PdLi4 (Immm)

This crystal was modelled from PdCu4 (Immm) by replacing Cu by Li.

How was it computed?
Our DFT code relaxed the cell in r2SCAN, with our DFT code's soft PAW datasets, plane waves to 500 eV, Gaussian smearing of 0.1 eV. That geometry also served for RPA@r2SCAN (VASP). A copy was also relaxed with the hybrid HSE06 (our DFT code) and PBEsol (our DFT code).

Computing times, on virtual CPUs of a shared AMD EPYC server
Method | k-points | One run
r2SCAN (our DFT code) | 12×12×12 | 83 s on 1 CPU
PBEsol (our DFT code) | 12×12×12 | 46 s on 1 CPU
r2SCAN+SOC (our DFT code) | 12×12×12 | 88 s on 2 CPUs
HSE06 (our DFT code) | 10×10×10 | 40 s on 6 CPUs
RPA@r2SCAN (VASP) | n/a | not given
One run is the wall time to compute the 5-atom cell from scratch, at fixed geometry with those k-points, plus any analysis of its bands, orbitals and charges, which differs between methods. The RPA's time for a cell covers about twenty starts of its program, on the primitive cell and several k-meshes, which count as one run.

The RPA's numerical error is about 5 meV per atom in a crystal with a clear gap and 15 in one without, or at times three times that, so it doesn't resolve smaller differences. HSE06 tends to make a metal's bands too wide and its moments too large, so a GGA is often nearer to measurement. The density of states is a broadened average over interpolated bands, and can be 20% or more from the value at the Fermi level itself.

Where are the atoms?
The crystal is orthorhombic (Immm). Its primitive cell in POSCAR format:
PdLi4
1.0
-2.8802 0 0
0 3.8579 0
1.4401 -1.929 -7.245
Li Pd
4 1
Direct
0.8153 0.8153 0.6305
0.1847 0.1847 0.3695
0.5831 0.5831 0.1662
0.4169 0.4169 0.8338
0 0 0

What is known of its stability?
At 0 K, PBEsol finds no imaginary vibration at the zone centre.

What does the calculation predict?
Formation energy (eV/atom): r2SCAN gives −0.200, HSE06 gives −0.262, PBEsol gives −0.193, RPA@r2SCAN gives −0.195
Volume per atom (Å³): r2SCAN gives 16.10, HSE06 gives 16.19, PBEsol gives 15.70
Bulk modulus (GPa): r2SCAN gives 29, PBEsol gives 30
Density of states at E_F (states/eV per atom): r2SCAN gives 0.31, HSE06 gives 0.27, PBEsol gives 0.34
Shear modulus (GPa): r2SCAN gives 12, PBEsol gives 12
Debye temperature from elasticity (K): r2SCAN gives 273, PBEsol gives 279
Highest phonon at Γ (cm⁻¹): PBEsol gives 440

It has no band gap in r2SCAN. It has none in HSE06 either.